Relaxed structures: CoPd2PtSe6

In CoPd2PtSe6, every Se atom was replaced by S or Te. Each began in the structure of CoPd2PtSe6, and the atoms and the lattice relaxed within its symmetry.

CoPd2PtSe6 (R-3), relaxed in PBEsol:
{"group": "R-3", "cell": {"a": 6.368, "c": 15.895}, "sites": [["Co", "3a", 0, 0, 0], ["Pd", "6c", 0, 0, 0.3255], ["Pt", "3b", 0, 0, 0.5], ["Se", "18f", 0.0005, 0.6898, 0.9179]]}

CoPd2PtSe6 (R-3), relaxed in HISS:
{"group": "R-3", "cell": {"a": 6.281, "c": 16.897}, "sites": [["Co", "3a", 0, 0, 0], ["Pd", "6c", 0, 0, 0.3277], ["Pt", "3b", 0, 0, 0.5], ["Se", "18f", 0.0081, 0.687, 0.0787]]}

CoPd2PtS6 (R-3), relaxed in PBEsol:
{"group": "R-3", "cell": {"a": 5.991, "c": 16.047}, "sites": [["Co", "3a", 0, 0, 0], ["Pd", "6c", 0, 0, 0.3228], ["Pt", "3b", 0, 0, 0.5], ["S", "18f", 0.0117, 0.3599, 0.7443]]}

CoPd2PtS6 (R-3), relaxed in HISS:
{"group": "R-3", "cell": {"a": 5.93, "c": 16.632}, "sites": [["Co", "3a", 0, 0, 0], ["Pd", "6c", 0, 0, 0.3263], ["Pt", "3b", 0, 0, 0.5], ["S", "18f", 0.0066, 0.3552, 0.7435]]}

CoPd2PtS6 (R-3), relaxed in HSE06:
{"group": "R-3", "cell": {"a": 5.964, "c": 16.644}, "sites": [["Co", "3a", 0, 0, 0], ["Pd", "6c", 0, 0, 0.3258], ["Pt", "3b", 0, 0, 0.5], ["S", "18f", 0.0068, 0.6509, 0.7432]]}

CoPd2PtTe6 (R-3), relaxed in PBEsol:
{"group": "R-3", "cell": {"a": 6.902, "c": 16.221}, "sites": [["Co", "3a", 0, 0, 0], ["Pd", "6c", 0, 0, 0.328], ["Pt", "3b", 0, 0, 0.5], ["Te", "18f", 0.0068, 0.3149, 0.9167]]}

CoPd2PtTe6 (R-3), relaxed in HISS:
{"group": "R-3", "cell": {"a": 6.894, "c": 16.611}, "sites": [["Co", "3a", 0, 0, 0], ["Pd", "6c", 0, 0, 0.3286], ["Pt", "3b", 0, 0, 0.5], ["Te", "18f", 0.0016, 0.3156, 0.9188]]}

CoPd2PtTe6 (R-3), relaxed in HSE06:
{"group": "R-3", "cell": {"a": 6.915, "c": 16.562}, "sites": [["Co", "3a", 0, 0, 0], ["Pd", "6c", 0, 0, 0.3286], ["Pt", "3b", 0, 0, 0.5], ["Te", "18f", 0.0031, 0.3156, 0.9184]]}

CoPd2PtS6 (R-3), held on the lattice of CoPd2PtSe6, relaxed in r2SCAN:
{"group": "R-3", "cell": {"a": 6.37, "c": 16.625}, "sites": [["Co", "3a", 0, 0, 0], ["Pd", "6c", 0, 0, 0.3214], ["Pt", "3b", 0, 0, 0.5], ["S", "18f", 0.0053, 0.363, 0.2615]]}

CoPd2PtS6 (R-3), held on the lattice of CoPd2PtSe6, relaxed in PBEsol:
{"group": "R-3", "cell": {"a": 6.368, "c": 15.894}, "sites": [["Co", "3a", 0, 0, 0], ["Pd", "6c", 0, 0, 0.3188], ["Pt", "3b", 0, 0, 0.5], ["S", "18f", 0.0028, 0.3629, 0.2621]]}

CoPd2PtS6 (R-3), held on the lattice of CoPd2PtSe6, relaxed in HISS:
{"group": "R-3", "cell": {"a": 6.281, "c": 16.895}, "sites": [["Co", "3a", 0, 0, 0], ["Pd", "6c", 0, 0, 0.3247], ["Pt", "3b", 0, 0, 0.5], ["S", "18f", 0.0068, 0.6467, 0.2622]]}

CoPd2PtS6 (R-3), held on the lattice of CoPd2PtSe6, relaxed in HSE06:
{"group": "R-3", "cell": {"a": 6.322, "c": 16.806}, "sites": [["Co", "3a", 0, 0, 0], ["Pd", "6c", 0, 0, 0.3236], ["Pt", "3b", 0, 0, 0.5], ["S", "18f", 0.0065, 0.6457, 0.2625]]}
